Relaxed structures: NbSe2

Sheets with different numbers of (0001) layers were taken from layered NbSe2, stacked as in the bulk. Each sheet stands free in vacuum, and its atoms and in-plane lattice relaxed.

NbSe2 (P63/mmc), relaxed in PBE+D3(BJ) (VASP):
{"group": "P6_3/mmc", "cell": {"a": 3.422, "c": 24.293}, "sites": [["Nb", "2a", 0, 0, 0], ["Nb", "2b", 0, 0, 0.25], ["Se", "4f", "1/3", "2/3", 0.0694], ["Se", "4f", "1/3", "2/3", 0.681]]}

A sheet of NbSe2 (P63/mmc), 1 layer, relaxed in PBE+D3(BJ) (VASP):
3
Lattice="3.4333 0 0 -1.7167 2.9733 0 0 0 16.3731" pbc="T T F"
Se 1.717 0.991 6.501
Nb 0 0 8.187
Se 0 1.982 9.872

A sheet of NbSe2 (P63/mmc), 2 layers, relaxed in PBE+D3(BJ) (VASP):
6
Lattice="3.428 0 0 -1.714 2.9687 0 0 0 22.4348" pbc="T T F"
Se 1.714 0.99 6.486
Nb 0 0 8.181
Se 0 1.979 9.856
Se 1.714 0.99 12.593
Nb 0 0 14.264
Se 1.714 0.99 15.957

A sheet of NbSe2 (P63/mmc), 3 layers, relaxed in PBE+D3(BJ) (VASP):
9
Lattice="3.4225 0 0 -1.7112 2.964 0 0 0 28.5189" pbc="T T F"
Se 1.711 0.988 6.483
Nb 0 0 8.184
Se 0 1.976 9.861
Se 1.711 0.988 12.583
Nb 0 0 14.259
Se 1.711 0.988 15.936
Se 0 1.976 18.658
Nb 0 0 20.335
Se 1.711 0.988 22.036

A sheet of NbSe2 (P63/mmc), 4 layers, relaxed in PBE+D3(BJ) (VASP):
12
Lattice="3.4239 0 0 -1.7119 2.9652 0 0 0 34.5805" pbc="T T F"
Se 1.712 0.988 6.485
Nb 0 0 8.185
Se 0 1.977 9.861
Se 1.712 0.988 12.579
Nb 0 0 14.256
Se 1.712 0.988 15.93
Se 0 1.977 18.642
Nb 0 0 20.324
Se 1.712 0.988 22.011
Se 0 1.977 24.746
Nb 0 0 26.416
Se 0 1.977 28.115
